Relaxed structures: PbBi

The crystal structure of PbBi was changed from Cmmm to P-6m2 or CsCl type. The composition was held, and the atoms and the lattice relaxed within each structure's symmetry.

PbBi (P4/mmm), relaxed in PBEsol (VASP):
{"group": "P4/mmm", "cell": {"a": 3.458, "c": 5.089}, "sites": [["Bi", "1d", 0.5, 0.5, 0.5], ["Pb", "1a", 0, 0, 0]]}

PbBi (P4/mmm), relaxed in rSCAN (GPAW):
{"group": "P4/mmm", "cell": {"a": 3.511, "c": 5.156}, "sites": [["Bi", "1d", 0.5, 0.5, 0.5], ["Pb", "1a", 0, 0, 0]]}

PbBi (P4/mmm), relaxed in PBE+D3 (CP2K):
{"group": "P4/mmm", "cell": {"a": 3.502, "c": 5.212}, "sites": [["Bi", "1d", 0.5, 0.5, 0.5], ["Pb", "1a", 0, 0, 0]]}

PbBi (P-6m2), unstable to distortion according to a learned potential, relaxed in rSCAN (GPAW):
{"group": "P-6m2", "cell": {"a": 3.465, "c": 6.039}, "sites": [["Bi", "1b", 0, 0, 0.5], ["Pb", "1e", "2/3", "1/3", 0]]}

PbBi (P-6m2), unstable to distortion according to a learned potential, relaxed in PBE+D3 (CP2K):
{"group": "P-6m2", "cell": {"a": 3.465, "c": 6.068}, "sites": [["Bi", "1b", 0, 0, 0.5], ["Pb", "1e", "2/3", "1/3", 0]]}

PbBi (Pm-3m), unstable to distortion according to a learned potential, relaxed in PBEsol (VASP):
{"group": "Pm-3m", "cell": {"a": 3.923}, "sites": [["Bi", "1a", 0, 0, 0], ["Pb", "1b", 0.5, 0.5, 0.5]]}

PbBi (Pm-3m), unstable to distortion according to a learned potential, relaxed in rSCAN (GPAW):
{"group": "Pm-3m", "cell": {"a": 3.978}, "sites": [["Bi", "1a", 0, 0, 0], ["Pb", "1b", 0.5, 0.5, 0.5]]}

PbBi (Pm-3m), unstable to distortion according to a learned potential, relaxed in PBE+D3 (CP2K):
{"group": "Pm-3m", "cell": {"a": 3.999}, "sites": [["Bi", "1a", 0, 0, 0], ["Pb", "1b", 0.5, 0.5, 0.5]]}
